Hf4Ni4BiSb3 (Fmm2)

Hf4Ni4BiSb3 was modelled from HfNiBi (Pmma) by replacing 75% of the Bi by Sb in an ordered pattern.

r2SCAN+D3(BJ): meta-GGA DFT (our DFT code), gave the structure
HSE06+D3(BJ): hybrid DFT (our DFT code), at the r2SCAN+D3(BJ) geometry
rVV10: plane-wave DFT (our DFT code), relaxed for itself
HSEsol: hybrid DFT (our DFT code), at the r2SCAN+D3(BJ) geometry

Computing times, on virtual CPUs of a shared AMD EPYC server
Method | k-points | One run
r2SCAN+D3(BJ) (our DFT code) | 7×7×7 | 3.1 min on 2 CPUs
r2SCAN+D3(BJ) (VASP) | 7×7×7 | not given
rVV10 (our DFT code) | 7×7×7 | 2.4 min on 2 CPUs
r2SCAN (our DFT code) | 7×7×7 | 2.1 min on 2 CPUs
HSE06+D3(BJ) (our DFT code) | 7×7×7 | 4.1 min on 16 CPUs
HSEsol (our DFT code) | 7×7×7 | 2.2 min on 16 CPUs
PBEsol+DMFT (w2dynamics) | 8×8×8 | not given
One run is the wall time to compute the 12-atom cell from scratch, at fixed geometry with those k-points, plus any analysis of its bands, orbitals and charges, which differs between methods. DMFT's k-points and times are for primitive cells, which can have fewer atoms, and one run covers its bands and all the iterations of its loop.

A machine-learned potential finds that this structure, once disturbed, distorts and gains at least 17 meV per atom. The properties listed below are for a state with no moment on Ni. HSE06+D3(BJ) tends to make a metal's bands too wide and its moments too large, so a GGA is often nearer to measurement. HSEsol tends to make a metal's bands too wide and its moments too large, so a GGA is often nearer to measurement. HSEsol is HSE06's screened hybrid on PBEsol in place of PBE. The density of states is a broadened average over interpolated bands, and can be 20% or more from the value at the Fermi level itself. A review of the runs doubts the density of states, as the average over energy may be far from the value at the Fermi level itself, and can even change the other way.

Orthorhombic, Fmm2 (No. 42), with a = 6.370 Å, b = 8.013 Å, c = 19.557 Å
Ni 8c (0, 0.251, 0.3394), 4a (0, 0, 0.9107), 4a (0, 0, 0.4091)
Hf 8b (1/4, 1/4, 0.4469), 8d (0.250, 0, 0.3007)
Sb 8c (0, 0.251, 0.2072), 4a (0, 0, 0.5412)
Bi 4a (0, 0, 0.0506)

Property | r2SCAN+D3(BJ) | HSE06+D3(BJ) | rVV10 | HSEsol
Formation energy (eV/atom) | −0.431 | n/a | −0.384 | n/a
Volume per atom (Å³) | 20.80 | n/a | 21.88 | n/a
Density of states within 0.4 eV of E_F (states/eV per atom) | 0.54 | 0.44 | 0.64 | 0.44

It has no band gap in r2SCAN+D3(BJ). It has none in HSE06+D3(BJ) or HSEsol either. Dynamical mean-field theory (PBEsol+DMFT in w2dynamics; U = 8.5 eV and J = 0.93 eV on Ni d; a static U of 2 eV on Sb p) describes the paramagnet at 600 K. Such results depend on U and J, and some true Mott insulators stay metals. The paramagnet is a Fermi liquid. It has a mass enhancement of 1.1 and no large unscreened d moment.